Relaxed structures: Cs4Au2PBi

In Cs4Au2PBi, every Bi atom was replaced by As or Sb. Each began in the structure of Cs4Au2PBi, and the atoms and the lattice relaxed within its symmetry.

Cs4Au2PBi (Amm2), relaxed in HSE06 (VASP):
{"group": "Amm2", "cell": {"a": 7.216, "b": 11.498, "c": 7.842}, "sites": [["Au", "4c", 0.2782, 0, 0.6855], ["Bi", "2a", 0, 0, 0.4415], ["Cs", "4d", 0, 0.1634, 0.9875], ["Cs", "4e", 0.5, 0.1717, 0.3188], ["P", "2b", 0.5, 0, 0.9082]]}

Cs4Au2PBi (Amm2), relaxed in PBEsol (GPAW):
{"group": "Amm2", "cell": {"a": 7.017, "b": 11.298, "c": 7.707}, "sites": [["Au", "4c", 0.2799, 0, 0.6841], ["Bi", "2a", 0, 0, 0.4341], ["Cs", "4d", 0, 0.1632, 0.9845], ["Cs", "4e", 0.5, 0.1725, 0.3218], ["P", "2b", 0.5, 0, 0.9185]]}

Cs4Au2PBi (Amm2), relaxed in optB88-vdW (VASP):
{"group": "Amm2", "cell": {"a": 7.081, "b": 11.329, "c": 7.807}, "sites": [["Au", "4c", 0.2776, 0, 0.6848], ["Bi", "2a", 0, 0, 0.4297], ["Cs", "4d", 0, 0.1649, 0.988], ["Cs", "4e", 0.5, 0.1743, 0.3198], ["P", "2b", 0.5, 0, 0.9182]]}

Cs4Au2PBi (Amm2), relaxed in TPSS (VASP):
{"group": "Amm2", "cell": {"a": 7.135, "b": 11.549, "c": 7.88}, "sites": [["Au", "4c", 0.2816, 0, 0.6848], ["Bi", "2a", 0, 0, 0.4385], ["Cs", "4d", 0, 0.1626, 0.9837], ["Cs", "4e", 0.5, 0.1719, 0.3215], ["P", "2b", 0.5, 0, 0.9148]]}

Cs4Au2PBi (Amm2), relaxed in HSEsol (VASP):
{"group": "Amm2", "cell": {"a": 6.999, "b": 11.304, "c": 7.737}, "sites": [["Au", "4c", 0.2796, 0, 0.6844], ["Bi", "2a", 0, 0, 0.4369], ["Cs", "4d", 0, 0.163, 0.9871], ["Cs", "4e", 0.5, 0.1719, 0.3195], ["P", "2b", 0.5, 0, 0.9144]]}

Cs4Au2PAs (Amm2), relaxed in HSE06 (VASP):
{"group": "Amm2", "cell": {"a": 6.817, "b": 11.066, "c": 7.776}, "sites": [["As", "2a", 0, 0, 0.4401], ["Au", "4c", 0.2567, 0, 0.6719], ["Cs", "4d", 0, 0.1698, 0.0125], ["Cs", "4e", 0.5, 0.171, 0.3157], ["P", "2b", 0.5, 0, 0.893]]}

Cs4Au2PAs (Amm2), relaxed in PBEsol (GPAW):
{"group": "Amm2", "cell": {"a": 6.578, "b": 10.884, "c": 7.693}, "sites": [["As", "2a", 0, 0, 0.4301], ["Au", "4c", 0.2561, 0, 0.6718], ["Cs", "4d", 0, 0.1701, 0.0113], ["Cs", "4e", 0.5, 0.1713, 0.3172], ["P", "2b", 0.5, 0, 0.9024]]}

Cs4Au2PAs (Amm2), relaxed in TM (VASP):
{"group": "Amm2", "cell": {"a": 6.4, "b": 10.891, "c": 7.801}, "sites": [["As", "2a", 0, 0, 0.4271], ["Au", "4c", 0.2555, 0, 0.6716], ["Cs", "4d", 0, 0.171, 0.0137], ["Cs", "4e", 0.5, 0.1725, 0.3154], ["P", "2b", 0.5, 0, 0.9046]]}

Cs4Au2PSb (Amm2), relaxed in HSE06 (VASP):
{"group": "Amm2", "cell": {"a": 7.092, "b": 11.389, "c": 7.831}, "sites": [["Au", "4c", 0.2738, 0, 0.6806], ["Cs", "4d", 0, 0.1645, 0.9947], ["Cs", "4e", 0.5, 0.1715, 0.3166], ["P", "2b", 0.5, 0, 0.9045], ["Sb", "2a", 0, 0, 0.4449]]}

Cs4Au2PSb (Amm2), relaxed in PBEsol (GPAW):
{"group": "Amm2", "cell": {"a": 6.884, "b": 11.188, "c": 7.707}, "sites": [["Au", "4c", 0.2754, 0, 0.6793], ["Cs", "4d", 0, 0.1645, 0.9922], ["Cs", "4e", 0.5, 0.1722, 0.3191], ["P", "2b", 0.5, 0, 0.9147], ["Sb", "2a", 0, 0, 0.4372]]}

Cs4Au2PSb (Amm2), relaxed in optB88-vdW (VASP):
{"group": "Amm2", "cell": {"a": 6.968, "b": 11.238, "c": 7.798}, "sites": [["Au", "4c", 0.2733, 0, 0.6803], ["Cs", "4d", 0, 0.1659, 0.9947], ["Cs", "4e", 0.5, 0.1739, 0.3175], ["P", "2b", 0.5, 0, 0.9145], ["Sb", "2a", 0, 0, 0.4337]]}

Cs4Au2PSb (Amm2), relaxed in TPSS (VASP):
{"group": "Amm2", "cell": {"a": 7.003, "b": 11.443, "c": 7.876}, "sites": [["Au", "4c", 0.2767, 0, 0.6798], ["Cs", "4d", 0, 0.1636, 0.991], ["Cs", "4e", 0.5, 0.1716, 0.3193], ["P", "2b", 0.5, 0, 0.9107], ["Sb", "2a", 0, 0, 0.4424]]}

Cs4Au2PSb (Amm2), relaxed in TM (VASP):
{"group": "Amm2", "cell": {"a": 6.704, "b": 11.196, "c": 7.827}, "sites": [["Au", "4c", 0.2763, 0, 0.6786], ["Cs", "4d", 0, 0.1651, 0.9963], ["Cs", "4e", 0.5, 0.1742, 0.3161], ["P", "2b", 0.5, 0, 0.9168], ["Sb", "2a", 0, 0, 0.4344]]}

Cs4Au2PSb (Amm2), relaxed in HSEsol (VASP):
{"group": "Amm2", "cell": {"a": 6.886, "b": 11.205, "c": 7.731}, "sites": [["Au", "4c", 0.2755, 0, 0.6798], ["Cs", "4d", 0, 0.1641, 0.994], ["Cs", "4e", 0.5, 0.1717, 0.3171], ["P", "2b", 0.5, 0, 0.9108], ["Sb", "2a", 0, 0, 0.4406]]}
